Computed properties of Ti6AlInC2 (Fm-3m)

This crystal was derived from Ti3AlC (Pm-3m) by replacing 50% of the Al by In in an ordered pattern.

Method
We optimised the atoms and lattice with plane-wave PBEsol in Quantum ESPRESSO, keeping the symmetry. For comparison we relaxed it with the machine-learned potential PET-MAD-S 1.6.

Computing times, on virtual CPUs of a shared server
Method | k-points | One run
PBEsol (Quantum ESPRESSO) | 8×8×8 | 1.8 min on 4 CPUs
PET-MAD-S 1.6 | n/a | under 1 s on 1 CPU
One run is the wall time to compute the 10-atom cell from scratch, at fixed geometry with those k-points, plus any analysis of its bands, orbitals and charges, which differs between methods.

The density of states is a broadened average over interpolated bands, and can be 20% or more from the value at the Fermi level itself. The formation energy's elemental references include diamond-cubic C.

Structure
The crystal is cubic (Fm-3m). Its primitive cell in POSCAR format:
Ti6AlInC2
1.0
4.17 0 4.17
0 4.17 4.17
-4.17 0 4.17
C In Al Ti
2 1 1 6
Direct
0.25 0.5 0.75
0.75 0.5 0.25
0 0 0
0.5 0 0.5
0 0.5 0.5
0.5 0.5 0
0.5 0 0
0 0 0.5
0 0.5 0
0.5 0.5 0.5

Stability
At 0 K, PBEsol finds no imaginary vibration at the zone centre.

Properties
Property | PBEsol | PET-MAD-S 1.6
Formation energy (eV/atom) | −0.637 | −0.697
Volume per atom (Å³) | 14.50 | 14.80
Bulk modulus (GPa) | 162 | 149
Density of states within 0.4 eV of E_F (states/eV per atom) | 0.67 | n/a
Shear modulus (GPa) | 106 | 73
Debye temperature from elasticity (K) | 610 | 513

It has no band gap in PBEsol, and the states at the Fermi level are mainly Ti d.